Relaxed structures: SnGe2Se3

Films of SnGe2Se3 with (010) faces were cut to different thicknesses. Each has the bulk's composition, and bare surfaces. Indices refer to the conventional cell of the ordered crystal (Cm). On the cubic axes of the simpler crystal in which Ge and Sn aren't told apart, (010) is of the type {110}. The in-plane lattice was held at the bulk's, and all atoms relaxed.

The (010) surface of SnGe2Se3 (Cm), 4.0 Å film, relaxed in PBEsol (GPAW):
12
Lattice="12.1389 0.001 0 -0.0975 5.7618 0 0 0 15.0083" pbc="T T F"
Sn 2.062 2.855 6.551
Ge 6.076 2.94 6.629
Ge 10.174 2.942 6.627
Se 5.963 5.591 6.691
Se 10.209 5.587 6.684
Se 2.01 5.652 6.819
Se 8.129 2.771 8.189
Se 4.188 2.706 8.324
Se 12.081 2.711 8.317
Ge 0.056 0.059 8.379
Ge 4.153 0.061 8.381
Sn 8.083 5.736 8.458

The (010) surface of SnGe2Se3 (Cm), 6.0 Å film, relaxed in PBEsol (GPAW):
18
Lattice="12.1389 0.001 0 -0.0975 5.7618 0 0 0 17.0166" pbc="T T F"
Sn 2.042 3.079 6.397
Se 6.018 5.414 6.579
Se 10.204 5.403 6.582
Se 2.035 5.656 6.648
Ge 6.003 3.075 6.736
Ge 10.213 3.064 6.742
Se 0.108 2.763 8.508
Se 3.974 2.782 8.508
Se 8.103 2.816 8.508
Ge 0.082 5.628 8.508
Ge 3.953 5.643 8.508
Sn 8.092 5.688 8.508
Ge 6.003 3.075 10.28
Ge 10.213 3.064 10.274
Se 6.018 5.414 10.438
Se 10.204 5.403 10.434
Se 2.035 5.656 10.369
Sn 2.042 3.079 10.62

The (010) surface of SnGe2Se3 (Cm), 8.0 Å film, relaxed in PBEsol (GPAW):
24
Lattice="12.1389 0.001 0 -0.0975 5.7618 0 0 0 19.0248" pbc="T T F"
Sn 2.059 2.873 6.493
Se 5.933 5.573 6.546
Se 10.245 5.567 6.543
Ge 6.11 3.003 6.649
Ge 10.135 3.004 6.652
Se 2.017 5.649 6.655
Se -0.036 2.71 8.314
Se 4.162 2.708 8.316
Se 8.123 2.805 8.295
Ge -0.015 5.739 8.27
Ge 4.038 5.744 8.271
Sn 8.078 5.76 8.33
Sn 2.058 2.878 10.695
Se 5.984 5.592 10.711
Se 10.183 5.589 10.709
Se 2.005 5.685 10.73
Ge 6.103 2.858 10.755
Ge 10.156 2.864 10.754
Ge 0.089 0.122 12.376
Ge 4.114 0.123 12.373
Se 8.136 2.769 12.37
Se 4.224 2.686 12.482
Se 12.051 2.692 12.479
Sn 8.08 5.754 12.531
